Relaxed structures: Y6RuIn2

In Y6RuIn2, one In atom in 6 was replaced by Ge, Cd or Sn. All runs used one cell of 27 atoms, in which the atoms and the lattice relaxed.

Y6RuIn2 (P31m), relaxed in r2SCAN:
{"group": "P31m", "cell": {"a": 8.556, "c": 3.954}, "sites": [["In", "2b", "1/3", "2/3", 0.4999], ["Ru", "1a", 0, 0, 0.0001], ["Y", "3c", 0, 0.2398, 0.5001], ["Y", "3c", 0, 0.6054, 0]]}

Y6RuIn2 (started in P31m), relaxed in HISS (doubtful: the cell's symmetry or starting geometry may have kept it from a lower structure):
{"group": "P-62m", "cell": {"a": 8.563, "c": 3.989}, "sites": [["In", "2d", "1/3", "2/3", 0.5], ["Ru", "1a", 0, 0, 0], ["Y", "3f", 0, 0.3952, 0], ["Y", "3g", 0, 0.7621, 0.5]]}

Y6RuIn2 (started in P31m), relaxed in HSE06 (doubtful: the cell's symmetry or starting geometry may have kept it from a lower structure):
{"group": "P-62m", "cell": {"a": 8.567, "c": 3.969}, "sites": [["In", "2d", "1/3", "2/3", 0.5], ["Ru", "1a", 0, 0, 0], ["Y", "3f", 0, 0.6066, 0], ["Y", "3g", 0, 0.2387, 0.5]]}

Ge substituting for In in Y6RuIn2 (P31m), 1 in 6, relaxed in r2SCAN:
{"group": "R3", "cell": {"a": 14.653, "c": 11.933}, "sites": [["Ge", "3a", 0, 0, 0.8256], ["In", "3a", 0, 0, 0.2031], ["In", "3a", 0, 0, 0.4575], ["In", "9b", 0.0119, 0.6723, 0.498], ["Ru", "9b", 0.0144, 0.3049, 0.0044], ["Y", "9b", 0.0678, 0.479, 0.1679], ["Y", "9b", 0.0792, 0.2467, 0.8144], ["Y", "9b", 0.0821, 0.2505, 0.194], ["Y", "9b", 0.1776, 0.1259, 0.6534], ["Y", "9b", 0.179, 0.1187, 0.0024], ["Y", "9b", 0.1879, 0.7499, 0.0035]]}

Ge substituting for In in Y6RuIn2 (P31m), 1 in 6, relaxed in PBEsol:
{"group": "R3", "cell": {"a": 14.433, "c": 11.757}, "sites": [["Ge", "3a", 0, 0, 0.8249], ["In", "3a", 0, 0, 0.202], ["In", "3a", 0, 0, 0.4586], ["In", "9b", 0.011, 0.6713, 0.4981], ["Ru", "9b", 0.014, 0.3063, 0.0042], ["Y", "9b", 0.0684, 0.4802, 0.1675], ["Y", "9b", 0.0787, 0.2454, 0.8134], ["Y", "9b", 0.0826, 0.4989, 0.8617], ["Y", "9b", 0.1791, 0.1182, 0.0024], ["Y", "9b", 0.1793, 0.127, 0.6534], ["Y", "9b", 0.1892, 0.7504, 0.0041]]}

Ge substituting for In in Y6RuIn2 (P31m), 1 in 6, relaxed in HISS (doubtful: the cells may differ in a second way, such as a distortion that only some of them made, so their differences needn't come from the stated change):
{"group": "R3", "cell": {"a": 14.728, "c": 11.917}, "sites": [["Ge", "3a", 0, 0, 0.4898], ["In", "3a", 0, 0, 0.1285], ["In", "3a", 0, 0, 0.8731], ["In", "9b", 0.0114, 0.6727, 0.165], ["Ru", "9b", 0.0123, 0.3047, 0.6703], ["Y", "9b", 0.0668, 0.4787, 0.8336], ["Y", "9b", 0.081, 0.2504, 0.8572], ["Y", "9b", 0.0811, 0.2497, 0.4831], ["Y", "9b", 0.1784, 0.1183, 0.6684], ["Y", "9b", 0.1794, 0.125, 0.322], ["Y", "9b", 0.1886, 0.7495, 0.67]]}

Ge substituting for In in Y6RuIn2 (P31m), 1 in 6, relaxed in HSE06 (doubtful: the cells may differ in a second way, such as a distortion that only some of them made, so their differences needn't come from the stated change):
{"group": "R3", "cell": {"a": 14.725, "c": 11.886}, "sites": [["Ge", "3a", 0, 0, 0.8233], ["In", "3a", 0, 0, 0.205], ["In", "3a", 0, 0, 0.4599], ["In", "9b", 0.0121, 0.6732, 0.4987], ["Ru", "9b", 0.0147, 0.3044, 0.0041], ["Y", "9b", 0.066, 0.4772, 0.1679], ["Y", "9b", 0.081, 0.2495, 0.8146], ["Y", "9b", 0.081, 0.2499, 0.1926], ["Y", "9b", 0.1777, 0.1174, 0.0014], ["Y", "9b", 0.1786, 0.1251, 0.654], ["Y", "9b", 0.1884, 0.7504, 0.0039]]}

Cd substituting for In in Y6RuIn2 (P31m), 1 in 6, relaxed in r2SCAN:
{"group": "R3", "cell": {"a": 14.79, "c": 11.88}, "sites": [["Cd", "3a", 0, 0, 0.5007], ["In", "3a", 0, 0, 0.1591], ["In", "3a", 0, 0, 0.8407], ["In", "9b", 0.0007, 0.6671, 0.1667], ["Ru", "9b", 0.0044, 0.335, 0.3333], ["Y", "9b", 0.0784, 0.4923, 0.8314], ["Y", "9b", 0.0796, 0.2534, 0.8352], ["Y", "9b", 0.0806, 0.2525, 0.5], ["Y", "9b", 0.1985, 0.1298, 0.3313], ["Y", "9b", 0.1998, 0.7381, 0.6671], ["Y", "9b", 0.2003, 0.1302, 0.6682]]}

Cd substituting for In in Y6RuIn2 (P31m), 1 in 6, relaxed in PBEsol:
{"group": "R3", "cell": {"a": 14.686, "c": 11.472}, "sites": [["Cd", "3a", 0, 0, 0.834], ["In", "3a", 0, 0, 0.1724], ["In", "3a", 0, 0, 0.4938], ["In", "9b", 0.0007, 0.6672, 0.5001], ["Ru", "9b", 0.0026, 0.334, 0.6666], ["Y", "9b", 0.0797, 0.4941, 0.1656], ["Y", "9b", 0.0804, 0.4945, 0.8345], ["Y", "9b", 0.0805, 0.4953, 0.4999], ["Y", "9b", 0.1998, 0.1293, 0.6657], ["Y", "9b", 0.201, 0.1295, 0.0009], ["Y", "9b", 0.2014, 0.7393, 0]]}

Cd substituting for In in Y6RuIn2 (P31m), 1 in 6, relaxed in HISS (doubtful: this method may have relaxed the cell to another structure than the given one):
{"group": "R3", "cell": {"a": 14.775, "c": 12.035}, "sites": [["Cd", "3a", 0, 0, 0.8187], ["In", "3a", 0, 0, 0.2049], ["In", "3a", 0, 0, 0.4679], ["In", "9b", 0.0076, 0.6697, 0.4993], ["Ru", "9b", 0.0068, 0.3076, 0.0033], ["Y", "9b", 0.0681, 0.4805, 0.1645], ["Y", "9b", 0.0777, 0.2492, 0.1852], ["Y", "9b", 0.0802, 0.2488, 0.8218], ["Y", "9b", 0.1871, 0.1231, 0.0057], ["Y", "9b", 0.1891, 0.1313, 0.6516], ["Y", "9b", 0.1897, 0.7461, 0.0047]]}

Cd substituting for In in Y6RuIn2 (P31m), 1 in 6, relaxed in HSE06 (doubtful: this method may have relaxed the cell to another structure than the given one):
{"group": "R3", "cell": {"a": 14.76, "c": 12.006}, "sites": [["Cd", "3a", 0, 0, 0.4854], ["In", "3a", 0, 0, 0.1304], ["In", "3a", 0, 0, 0.8706], ["In", "9b", 0.0095, 0.6705, 0.1657], ["Ru", "9b", 0.011, 0.3069, 0.6713], ["Y", "9b", 0.0661, 0.4784, 0.8329], ["Y", "9b", 0.0782, 0.2484, 0.8555], ["Y", "9b", 0.0802, 0.2485, 0.4855], ["Y", "9b", 0.1857, 0.1214, 0.6733], ["Y", "9b", 0.1877, 0.1311, 0.3152], ["Y", "9b", 0.1893, 0.748, 0.6719]]}

Sn substituting for In in Y6RuIn2 (P31m), 1 in 6, relaxed in r2SCAN:
{"group": "R3", "cell": {"a": 14.748, "c": 11.969}, "sites": [["In", "3a", 0, 0, 0.1286], ["In", "3a", 0, 0, 0.8697], ["In", "9b", 0.0111, 0.6714, 0.1647], ["Ru", "9b", 0.0122, 0.3074, 0.6709], ["Sn", "3a", 0, 0, 0.4901], ["Y", "9b", 0.0684, 0.4791, 0.8334], ["Y", "9b", 0.0798, 0.2489, 0.4835], ["Y", "9b", 0.0807, 0.2497, 0.8576], ["Y", "9b", 0.1852, 0.1217, 0.6727], ["Y", "9b", 0.1857, 0.1313, 0.3166], ["Y", "9b", 0.1892, 0.7486, 0.671]]}

Sn substituting for In in Y6RuIn2 (P31m), 1 in 6, relaxed in PBEsol:
{"group": "R3", "cell": {"a": 14.55, "c": 11.75}, "sites": [["In", "3a", 0, 0, 0.1315], ["In", "3a", 0, 0, 0.868], ["In", "9b", 0.0097, 0.6701, 0.1648], ["Ru", "9b", 0.0115, 0.31, 0.6704], ["Sn", "3a", 0, 0, 0.4895], ["Y", "9b", 0.0695, 0.4811, 0.8331], ["Y", "9b", 0.0797, 0.2481, 0.4832], ["Y", "9b", 0.0818, 0.2501, 0.8571], ["Y", "9b", 0.186, 0.1211, 0.6724], ["Y", "9b", 0.1881, 0.132, 0.3179], ["Y", "9b", 0.1914, 0.7489, 0.6714]]}

Sn substituting for In in Y6RuIn2 (P31m), 1 in 6, relaxed in HISS (doubtful: the cells may differ in a second way, such as a distortion that only some of them made, so their differences needn't come from the stated change):
{"group": "R3", "cell": {"a": 14.805, "c": 11.968}, "sites": [["In", "3a", 0, 0, 0.1328], ["In", "3a", 0, 0, 0.8733], ["In", "9b", 0.0106, 0.6716, 0.1649], ["Ru", "9b", 0.0102, 0.3066, 0.6702], ["Sn", "3a", 0, 0, 0.4871], ["Y", "9b", 0.0679, 0.479, 0.8328], ["Y", "9b", 0.0792, 0.2493, 0.8547], ["Y", "9b", 0.0807, 0.2508, 0.4851], ["Y", "9b", 0.184, 0.1213, 0.6717], ["Y", "9b", 0.188, 0.1308, 0.3184], ["Y", "9b", 0.1894, 0.7485, 0.6711]]}

Sn substituting for In in Y6RuIn2 (P31m), 1 in 6, relaxed in HSE06 (doubtful: the cells may differ in a second way, such as a distortion that only some of them made, so their differences needn't come from the stated change):
{"group": "R3", "cell": {"a": 14.802, "c": 11.936}, "sites": [["In", "3a", 0, 0, 0.1304], ["In", "3a", 0, 0, 0.8721], ["In", "9b", 0.0117, 0.6721, 0.165], ["Ru", "9b", 0.0125, 0.3059, 0.6709], ["Sn", "3a", 0, 0, 0.4869], ["Y", "9b", 0.0668, 0.4774, 0.8338], ["Y", "9b", 0.0793, 0.2489, 0.8572], ["Y", "9b", 0.0806, 0.2503, 0.4832], ["Y", "9b", 0.1835, 0.1203, 0.672], ["Y", "9b", 0.187, 0.1309, 0.3166], ["Y", "9b", 0.1891, 0.7496, 0.6716]]}
